Relaxed structures: Ti2Mo2CN

Films of Ti2Mo2CN with (100) faces were cut to different thicknesses. Each has the bulk's composition, and bare surfaces. Indices refer to the conventional cell of the ordered crystal (Imm2). On the tetragonal axes of the simpler crystal in which Ti and Mo aren't told apart, (100) is of the type {100}. The in-plane lattice was held at the bulk's, and all atoms relaxed.

The (100) surface of Ti2Mo2CN (Imm2), 4.2 Å film, relaxed in PBEsol (VASP):
12
Lattice="4.2012 0 0 0 8.3666 0 0 0 15.0895" pbc="T T F"
C 0 6.234 6.258
N 2.101 0.07 6.435
Ti 0 4.231 6.599
Mo 2.101 6.364 6.641
Ti 2.101 2.018 6.688
Mo 0 8.275 6.698
Mo 0 2.18 8.448
Mo 2.101 4.091 8.392
Ti 0 6.201 8.401
Ti 2.101 0.048 8.491
N 0 4.253 8.654
C 2.101 2.051 8.831

The (100) surface of Ti2Mo2CN (Imm2), 6.3 Å film, relaxed in PBEsol (VASP):
18
Lattice="4.2012 0 0 0 8.3666 0 0 0 17.1791" pbc="T T F"
C 0 6.247 6.336
N 2.101 0.036 6.432
Ti 2.101 1.977 6.604
Ti 0 4.264 6.631
Mo 2.101 6.35 6.628
Mo 0 8.271 6.656
Mo 0 2.091 8.59
C 2.101 2.085 8.59
N 0 4.23 8.59
Mo 2.101 4.233 8.59
Ti 0 6.295 8.59
Ti 2.101 8.349 8.59
Ti 0 4.264 10.548
Mo 0 8.271 10.524
Ti 2.101 1.977 10.575
Mo 2.101 6.35 10.551
N 2.101 0.036 10.748
C 0 6.247 10.843

The (100) surface of Ti2Mo2CN (Imm2), 8.4 Å film, relaxed in PBEsol (VASP):
24
Lattice="4.2012 0 0 0 8.3666 0 0 0 19.2686" pbc="T T F"
C 0 6.243 6.331
N 2.101 0.026 6.472
Ti 2.101 1.962 6.608
Ti 0 4.253 6.605
Mo 2.101 6.34 6.67
Mo 0 8.252 6.7
Mo 2.101 4.189 8.547
Ti 2.101 0.025 8.637
Mo 0 2.138 8.592
C 2.101 2.078 8.61
N 0 4.241 8.574
Ti 0 6.269 8.579
Ti 0 4.208 10.631
Mo 0 0.006 10.721
N 2.101 0.057 10.694
Ti 2.101 2.086 10.689
C 0 6.261 10.659
Mo 2.101 6.321 10.676
Mo 0 2.157 12.599
Mo 2.101 4.068 12.569
Ti 2.101 0.07 12.663
Ti 0 6.145 12.66
N 0 4.21 12.796
C 2.101 2.059 12.937
